Trigonal GeSiN2 from first principles

This crystal was modelled from PbSiN2 (R3m; itself made from BN by substitution) by replacing Pb by Ge.

Method
VASP relaxed the cell in PBE+D3(BJ), with PBE PAW potentials (N, Si, Ge_d), a 520 eV cutoff, Gaussian smearing of 0.02 eV. That geometry also served for the hybrid HSE06@PBE (GPAW). A copy was also relaxed with the machine-learned potential PET-MAD-S 1.6+D3(BJ).

Computing times, on virtual CPUs of a shared server
Method | k-points | One run
PBE+D3(BJ) (VASP) | 11×11×11 | not given
rSCAN (VASP) | 11×11×11 | not given
HSE06@PBE (GPAW) | 6×6×6 | 13 min on 2 CPUs
PET-MAD-S 1.6+D3(BJ) | n/a | under 1 s on 1 CPU
One run is the wall time to compute the 4-atom cell from scratch, at fixed geometry with those k-points, plus any analysis of its bands, orbitals and charges, which differs between methods.

A machine-learned potential finds that this structure, once disturbed, distorts and gains at least 19 meV per atom. In PBE+D3(BJ), the valence edge lies off the points of symmetry and was only roughly located, which at times puts the hole mass 10% or more off.

Structure
The crystal is trigonal (R3m). Its primitive cell in extended XYZ format, in Å:
4
Lattice="-1.4724 2.5502 0 1.4724 2.5502 0 -1.4724 -0.8501 -7.0062" pbc="T T T"
N 0 3.4 -0.195
N 0 1.7 -4.964
Si 0 1.7 -6.714
Ge -1.472 0.85 -3.891

Properties
Band gap (eV): PBE+D3(BJ) gives 1.72, HSE06@PBE gives 2.42
Formation energy (eV/atom): PBE+D3(BJ) gives −0.548, PET-MAD-S 1.6+D3(BJ) gives −0.591
Volume per atom (Å³): PBE+D3(BJ) gives 13.15, PET-MAD-S 1.6+D3(BJ) gives 13.48
Mean static permittivity: PBE+D3(BJ) gives 10.2
Harmonic-mean electron mass (m_e): PBE+D3(BJ) gives 0.493
Harmonic-mean hole mass (m_e): PBE+D3(BJ) gives 0.95

In PBE+D3(BJ) the gap is indirect; the valence edge is mainly N p, Ge s and Ge p.

Stability
At 0 K, PBE+D3(BJ) finds it unstable against strain, though PBE+D3(BJ) in the program Quantum ESPRESSO finds no imaginary vibration at the zone centre.